Relaxed structures: Pd2GeSi

Films of Pd2GeSi with (110) faces were cut to different thicknesses. Each has the bulk's composition, and bare surfaces. Indices refer to the conventional cell of the ordered crystal (P4/mmm). The in-plane lattice was held at the bulk's, and all atoms relaxed.

Pd2GeSi (P4/mmm), relaxed in PBE (GPAW):
{"group": "P4/mmm", "cell": {"a": 2.991, "c": 6.927}, "sites": [["Ge", "1d", 0.5, 0.5, 0.5], ["Pd", "2g", 0, 0, 0.2083], ["Si", "1c", 0.5, 0.5, 0]]}

The (110) surface of Pd2GeSi (P4/mmm), 4.3 Å film, relaxed in PBE (GPAW):
8
Lattice="6.9266 0 0 0 4.2303 0 0 0 15.1537" pbc="T T F"
Si 0 0 6.516
Ge 3.463 0 6.636
Pd 1.428 2.115 6.628
Pd 5.499 2.115 6.628
Pd 1.428 0 8.525
Pd 5.499 0 8.525
Ge 3.463 2.115 8.518
Si 0 2.115 8.638

The (110) surface of Pd2GeSi (P4/mmm), 6.5 Å film, relaxed in PBE (GPAW):
12
Lattice="6.9266 0 0 0 4.2303 0 0 0 17.3075" pbc="T T F"
Si 0 0 6.501
Ge 3.463 0 6.602
Pd 1.415 2.115 6.684
Pd 5.512 2.115 6.684
Pd 1.453 0 8.654
Pd 5.474 0 8.654
Si 0 2.115 8.654
Ge 3.463 2.115 8.654
Pd 1.415 2.115 10.623
Pd 5.512 2.115 10.623
Ge 3.463 0 10.705
Si 0 0 10.807

The (110) surface of Pd2GeSi (P4/mmm), 8.6 Å film, relaxed in PBE (GPAW):
16
Lattice="6.9266 0 0 0 4.2303 0 0 0 19.4612" pbc="T T F"
Ge 3.463 0 6.41
Si 0 0 6.78
Pd 1.352 2.115 6.919
Pd 5.574 2.115 6.919
Ge 3.463 2.115 8.34
Pd 1.885 0 8.766
Pd 5.042 0 8.766
Si 0 2.115 8.992
Si 0 0 10.47
Pd 1.885 2.115 10.695
Pd 5.042 2.115 10.695
Ge 3.463 0 11.121
Pd 1.352 0 12.542
Pd 5.574 0 12.542
Si 0 2.115 12.682
Ge 3.463 2.115 13.051
